Relaxed structures: PtPdTeSe3

Biaxial strain was applied to PtPdTeSe3 in the (001) plane. Positive strain is tensile. Indices refer to the conventional cell of the ordered crystal (Pc). The atoms and the rest of the lattice relaxed, so that the only stress is the imposed one.

PtPdTeSe3 (Pc), relaxed in optB88-vdW (CP2K) (doubtful: it relaxed to a cell whose proportions differ from the given one's by over 8%):
{"group": "Pc", "cell": {"a": 8.105, "b": 5.936, "c": 6.119, "beta": 91.2}, "sites": [["Pd", "2a", 0.9911, 0.2501, 0.5024], ["Pt", "2a", 0.5128, 0.257, 0.0026], ["Se", "2a", 0.079, 0.3635, 0.1255], ["Se", "2a", 0.6134, 0.3669, 0.3754], ["Se", "2a", 0.9043, 0.1358, 0.8796], ["Te", "2a", 0.3995, 0.1446, 0.6145]]}

PtPdTeSe3 (Pc), +1% biaxial strain in the (001) plane, relaxed in rev-vdW-DF2 (VASP):
{"group": "Pc", "cell": {"a": 7.564, "b": 6.024, "c": 6.072, "beta": 90.54}, "sites": [["Pd", "2a", 0.9968, 0.2484, 0.5048], ["Pt", "2a", 0.5096, 0.2551, 0.0004], ["Se", "2a", 0.084, 0.3655, 0.1238], ["Se", "2a", 0.6134, 0.3714, 0.373], ["Se", "2a", 0.9025, 0.1336, 0.8835], ["Te", "2a", 0.3935, 0.1396, 0.6146]]}

PtPdTeSe3 (Pc), +1% biaxial strain in the (001) plane, relaxed in optB88-vdW (CP2K) (doubtful: it relaxed to a cell whose proportions differ from the given one's by over 8%):
{"group": "Pc", "cell": {"a": 8.184, "b": 5.996, "c": 6.102, "beta": 91.21}, "sites": [["Pd", "2a", 0.9908, 0.2502, 0.502], ["Pt", "2a", 0.5128, 0.2571, 0.003], ["Se", "2a", 0.0771, 0.365, 0.1248], ["Se", "2a", 0.6116, 0.3687, 0.3763], ["Se", "2a", 0.906, 0.1345, 0.8795], ["Te", "2a", 0.4017, 0.1428, 0.6145]]}

PtPdTeSe3 (Pc), +2% biaxial strain in the (001) plane, relaxed in rev-vdW-DF2 (VASP):
{"group": "Pc", "cell": {"a": 7.639, "b": 6.083, "c": 6.051, "beta": 90.64}, "sites": [["Pd", "2a", 0.9966, 0.2486, 0.5046], ["Pt", "2a", 0.5095, 0.2552, 0.0005], ["Se", "2a", 0.0821, 0.367, 0.1238], ["Se", "2a", 0.6113, 0.373, 0.3737], ["Se", "2a", 0.9048, 0.1324, 0.8835], ["Te", "2a", 0.3957, 0.1381, 0.6139]]}

PtPdTeSe3 (Pc), +2% biaxial strain in the (001) plane, relaxed in optB88-vdW (CP2K) (doubtful: it relaxed to a cell whose proportions differ from the given one's by over 8%):
{"group": "Pc", "cell": {"a": 8.265, "b": 6.056, "c": 6.086, "beta": 91.31}, "sites": [["Pd", "2a", 0.9906, 0.2502, 0.5016], ["Pt", "2a", 0.5129, 0.2572, 0.0034], ["Se", "2a", 0.0751, 0.3663, 0.1244], ["Se", "2a", 0.6098, 0.3705, 0.3772], ["Se", "2a", 0.9076, 0.1333, 0.8792], ["Te", "2a", 0.404, 0.1412, 0.6142]]}

PtPdTeSe3 (Pc), +3% biaxial strain in the (001) plane, relaxed in rev-vdW-DF2 (VASP):
{"group": "Pc", "cell": {"a": 7.714, "b": 6.143, "c": 6.032, "beta": 90.74}, "sites": [["Pd", "2a", 0.9964, 0.2487, 0.5044], ["Pt", "2a", 0.5093, 0.2553, 0.0008], ["Se", "2a", 0.0802, 0.3683, 0.1237], ["Se", "2a", 0.6091, 0.3747, 0.3744], ["Se", "2a", 0.907, 0.1313, 0.8833], ["Te", "2a", 0.3979, 0.1366, 0.6134]]}

PtPdTeSe3 (Pc), +3% biaxial strain in the (001) plane, relaxed in optB88-vdW (CP2K) (doubtful: it relaxed to a cell whose proportions differ from the given one's by over 8%):
{"group": "Pc", "cell": {"a": 8.346, "b": 6.115, "c": 6.072, "beta": 91.36}, "sites": [["Pd", "2a", 0.9902, 0.2502, 0.5009], ["Pt", "2a", 0.5132, 0.2573, 0.0041], ["Se", "2a", 0.073, 0.3676, 0.1236], ["Se", "2a", 0.6081, 0.3722, 0.3783], ["Se", "2a", 0.9092, 0.1321, 0.8787], ["Te", "2a", 0.4064, 0.1395, 0.6144]]}

PtPdTeSe3 (Pc), +3% biaxial strain in the (001) plane, other dimensions held, relaxed in rev-vdW-DF2 (VASP):
{"group": "Pc", "cell": {"a": 7.714, "b": 6.143, "c": 6.096, "beta": 90.49}, "sites": [["Pd", "2a", 0.9972, 0.2486, 0.5049], ["Pt", "2a", 0.5088, 0.2554, 0.0001], ["Se", "2a", 0.079, 0.3684, 0.1249], ["Se", "2a", 0.607, 0.3747, 0.3717], ["Se", "2a", 0.909, 0.1312, 0.8833], ["Te", "2a", 0.399, 0.1361, 0.6151]]}

PtPdTeSe3 (Pc), +3% biaxial strain in the (001) plane, other dimensions held, relaxed in optB88-vdW (CP2K) (doubtful: it relaxed to a cell whose proportions differ from the given one's by over 8%):
{"group": "Pc", "cell": {"a": 8.346, "b": 6.115, "c": 6.119, "beta": 91.36}, "sites": [["Pd", "2a", 0.9907, 0.25, 0.5041], ["Pt", "2a", 0.5128, 0.2573, 0.0008], ["Se", "2a", 0.0723, 0.3677, 0.1275], ["Se", "2a", 0.6067, 0.3724, 0.3739], ["Se", "2a", 0.9104, 0.1321, 0.8811], ["Te", "2a", 0.4072, 0.1392, 0.6126]]}
